Orthorhombic LaBi2Sb2 from first principles

The starting structure is a calculated one from the Alexandria database (agm003395223).

Method
The geometry is from PBEsol (our DFT code, 420 eV cutoff) under symmetry constraints. Single-point runs followed with the hybrid HSE06 (our DFT code) and HLE17 (VASP).

Computing times, on virtual CPUs of a shared Intel Xeon server
Method | k-points | One run
PBEsol (our DFT code) | 8×7×8 | 1.7 min on 2 CPUs
r2SCAN (VASP) | 8×7×8 | not given
HLE17 (VASP) | 8×7×8 | not given
HSE06 (our DFT code) | 8×7×8 | 6 min on 16 CPUs
One run is the wall time to compute the 10-atom cell from scratch, at fixed geometry with those k-points, plus any analysis of its bands, orbitals and charges, which differs between methods.

HSE06 tends to make a metal's bands too wide and its moments too large, so a GGA is often nearer to measurement. HLE17 is the meta-GGA TPSS with its exchange raised by a quarter and its correlation halved, for band gaps. The density of states is a broadened average over interpolated bands, and can be 20% or more from the value at the Fermi level itself.

Structure
The crystal is orthorhombic (Cmcm). Its primitive cell in POSCAR format:
LaBi2Sb2
1.0
4.4793 0 0
0 0 4.7378
2.2396 -13.7226 0
Sb La Bi
4 2 4
Direct
0.3538 0.75 0.2923
0.6462 0.25 0.7077
0.7514 0.75 0.4972
0.2486 0.25 0.5028
0.1594 0.75 0.6812
0.8406 0.25 0.3188
0.5432 0.75 0.9135
0.4568 0.25 0.0865
0.9384 0.75 0.1232
0.0616 0.25 0.8768

Properties
Property | Method and value
Formation energy (eV/atom) | PBEsol gives −0.497
Volume per atom (Å³) | PBEsol gives 29.12
Density of states at E_F (states/eV per atom) | PBEsol gives 0.50, HSE06 gives 0.41, HLE17 gives 0.60
Highest phonon at Γ (cm⁻¹) | PBEsol gives 141

It has no band gap in PBEsol, and the states at the Fermi level are mainly Sb p and Bi p. It has none in HSE06 either. The machine-learned potential MACE-MPA-0 has no result, as it relaxes the parent to another structure.

Stability
At 0 K, PBEsol finds a vibration that is very soft or unstable.